Relaxed structures: ZnSe

Films of ZnSe with (10-10) faces were cut to different thicknesses. Each has the bulk's composition, and bare surfaces. The in-plane lattice was held at the bulk's, and all atoms relaxed.

The (10-10) surface of ZnSe (P63mc), 3.5 Å film, relaxed in r2SCAN (VASP):
8
Lattice="4.0026 0 0 0 13.1112 0 0 0 15.301" pbc="T T F"
Se 0 1.131 6.548
Se 2.001 10.631 6.617
Zn 2.001 12.99 6.821
Zn 0 9.665 7.455
Zn 0 3.109 7.846
Zn 2.001 6.434 8.48
Se 2.001 4.076 8.684
Se 0 7.687 8.753

The (10-10) surface of ZnSe (P63mc), 3.5 Å film, relaxed in PBEsol (VASP):
8
Lattice="3.9835 0 0 0 13.0466 0 0 0 15.301" pbc="T T F"
Se 0 1.136 6.53
Se 1.992 10.574 6.581
Zn 1.992 12.927 6.834
Zn 0 9.61 7.44
Zn 0 3.086 7.861
Zn 1.992 6.404 8.467
Se 1.992 4.051 8.72
Se 0 7.659 8.771

The (10-10) surface of ZnSe (P63mc), 6.9 Å film, relaxed in r2SCAN (VASP):
16
Lattice="4.0026 0 0 0 13.1112 0 0 0 18.7524" pbc="T T F"
Se 0 0.818 6.228
Zn 0 2.961 7.075
Zn 2.001 13.069 7.341
Se 2.001 10.652 7.462
Se 2.001 4.186 7.616
Zn 2.001 6.457 8.309
Zn 0 10.059 8.62
Se 0 7.521 8.962
Se 2.001 0.965 9.79
Zn 2.001 3.503 10.132
Zn 0 13.012 10.444
Se 0 10.742 11.137
Se 0 4.096 11.29
Zn 0 6.514 11.412
Zn 2.001 9.517 11.677
Se 2.001 7.374 12.524

The (10-10) surface of ZnSe (P63mc), 6.9 Å film, relaxed in PBEsol (VASP):
16
Lattice="3.9835 0 0 0 13.0466 0 0 0 18.7524" pbc="T T F"
Se 0 0.785 6.25
Zn 0 2.922 7.097
Zn 1.992 13.009 7.4
Se 1.992 10.594 7.481
Se 1.992 4.168 7.601
Zn 1.992 6.426 8.325
Zn 0 10.041 8.667
Se 0 7.502 8.969
Se 1.992 0.979 9.784
Zn 1.992 3.518 10.085
Zn 0 12.949 10.427
Se 0 10.691 11.151
Se 0 4.071 11.271
Zn 0 6.486 11.353
Zn 1.992 9.446 11.655
Se 1.992 7.308 12.503

The (10-10) surface of ZnSe (P63mc), 10.4 Å film, relaxed in r2SCAN (VASP):
24
Lattice="4.0026 0 0 0 13.1112 0 0 0 22.2038" pbc="T T F"
Se 0 0.766 6.228
Zn 0 2.898 7.062
Se 2.001 10.616 7.42
Zn 2.001 13.032 7.371
Se 2.001 4.129 7.636
Zn 2.001 6.416 8.28
Zn 0 10.183 8.643
Se 0 7.529 8.866
Se 2.001 0.837 9.816
Zn 2.001 3.26 10.065
Zn 0 0.079 10.989
Se 0 4.17 11.128
Se 0 10.726 11.076
Zn 0 6.635 11.215
Zn 2.001 9.816 12.139
Se 2.001 7.393 12.387
Se 0 0.973 13.338
Zn 0 3.628 13.561
Zn 2.001 12.972 13.924
Se 2.001 10.684 14.568
Se 2.001 4.061 14.784
Zn 2.001 6.477 14.832
Zn 0 9.454 15.142
Se 0 7.322 15.976

The (10-10) surface of ZnSe (P63mc), 10.4 Å film, relaxed in PBEsol (VASP):
24
Lattice="3.9835 0 0 0 13.0466 0 0 0 22.2038" pbc="T T F"
Se 0 0.736 6.261
Zn 0 2.863 7.101
Se 1.992 10.552 7.442
Zn 1.992 12.962 7.426
Se 1.992 4.107 7.646
Zn 1.992 6.381 8.32
Zn 0 10.141 8.68
Se 0 7.516 8.878
Se 1.992 0.836 9.824
Zn 1.992 3.257 10.049
Zn 0 0.092 11.006
Se 0 4.16 11.115
Se 0 10.683 11.089
Zn 0 6.616 11.198
Zn 1.992 9.78 12.155
Se 1.992 7.359 12.38
Se 0 0.993 13.326
Zn 0 3.618 13.523
Zn 1.992 12.904 13.883
Se 1.992 10.631 14.558
Se 1.992 4.029 14.762
Zn 1.992 6.438 14.778
Zn 0 9.386 15.103
Se 0 7.259 15.943
